Relaxed structures: GdLaPd2Sb4

In GdLaPd2Sb4, a fraction x of the Gd atoms was replaced by Sc. Every composition used one cell of 16 atoms with 2 of these sites, and the atoms and the lattice relaxed.

GdLaPd2Sb4 (P4mm), spin-polarized, relaxed in PBE (VASP):
{"group": "P4mm", "cell": {"a": 4.506, "c": 9.858}, "sites": [["Gd", "1a", 0, 0, 0.7448], ["La", "1b", 0.5, 0.5, 0.2498], ["Pd", "2c", 0, 0.5, 0.5068], ["Sb", "1a", 0, 0, 0.3511], ["Sb", "1b", 0.5, 0.5, 0.6608], ["Sb", "2c", 0, 0.5, 0.99]]}

ScLaPd2Sb4 (P4mm), relaxed in PBE (VASP):
{"group": "P4mm", "cell": {"a": 4.464, "c": 9.603}, "sites": [["La", "1a", 0, 0, 0.2473], ["Pd", "2c", 0, 0.5, 0.5161], ["Sb", "1a", 0, 0, 0.6732], ["Sb", "1b", 0.5, 0.5, 0.3515], ["Sb", "2c", 0, 0.5, 0.9771], ["Sc", "1b", 0.5, 0.5, 0.7415]]}
